Relaxed structures: BaCuF4

Films of BaCuF4 with (010) faces were cut to different thicknesses. Each has the bulk's composition, and bare surfaces. The in-plane lattice was held at the bulk's, and all atoms relaxed.

The (010) surface of BaCuF4 (Cmc21), 7.1 Å film, spin-polarized, relaxed in PBEsol:
12
Lattice="5.6801 0 0 0 4.241 0 0 0 18.6793" pbc="T T F"
F 1.606 0 6.706
F 4.305 0 6.765
Ba 2.954 2.12 7.609
Cu 0.141 0 7.938
F 0.142 2.12 8.232
F 1.605 0 9.299
F 4.445 0 9.38
F 2.982 2.12 10.447
Cu 2.981 0 10.741
Ba 0.114 2.12 11.071
F 1.465 0 11.914
F 4.446 0 11.973

The (010) surface of BaCuF4 (Cmc21), 14.3 Å film, spin-polarized, relaxed in PBEsol:
24
Lattice="5.6801 0 0 0 4.241 0 0 0 25.8082" pbc="T T F"
F 1.424 0 6.582
F 4.186 0 6.975
Ba 2.81 2.12 7.538
Cu 0.149 0 8.001
F 0.166 2.12 8.196
F 1.835 0 9.109
F 4.75 0 9.645
F 3.041 2.12 10.448
Cu 3.039 0 10.652
Ba 0.023 2.12 11.372
F 1.5 0 11.834
F 4.262 0 12.182
F 1.422 2.12 13.626
F 4.34 2.12 13.974
Ba 2.863 0 14.436
Cu 0.199 2.12 15.156
F 0.201 0 15.361
F 1.91 2.12 16.163
F 4.675 2.12 16.699
F 3.006 0 17.612
Cu 2.989 2.12 17.807
Ba 5.65 0 18.27
F 1.346 2.12 18.833
F 4.264 2.12 19.226

The (010) surface of BaCuF4 (Cmc21), 21.4 Å film, spin-polarized, relaxed in PBEsol:
36
Lattice="5.6801 0 0 0 4.241 0 0 0 32.937" pbc="T T F"
F 1.408 0 6.581
F 4.172 0 6.977
Ba 2.796 2.12 7.538
Cu 0.137 0 8.001
F 0.154 2.12 8.192
F 1.826 0 9.105
F 4.739 0 9.647
F 3.031 2.12 10.447
Cu 3.027 0 10.65
Ba 0.005 2.12 11.384
F 1.488 0 11.826
F 4.247 0 12.184
F 1.381 2.12 13.63
F 4.311 2.12 14.028
Ba 2.845 0 14.439
Cu 0.203 2.12 15.184
F 0.22 0 15.32
F 1.95 2.12 16.143
F 4.79 2.12 16.794
F 3.06 0 17.617
Cu 3.043 2.12 17.753
Ba 0.005 0 18.498
F 1.471 2.12 18.909
F 4.221 2.12 19.307
F 1.407 0 20.753
F 4.328 0 21.111
Ba 2.845 2.12 21.553
Cu 0.187 0 22.287
F 0.191 2.12 22.49
F 1.899 0 23.29
F 4.666 0 23.832
F 2.994 2.12 24.745
Cu 2.977 0 24.936
Ba 5.636 2.12 25.399
F 1.332 0 25.96
F 4.248 0 26.356
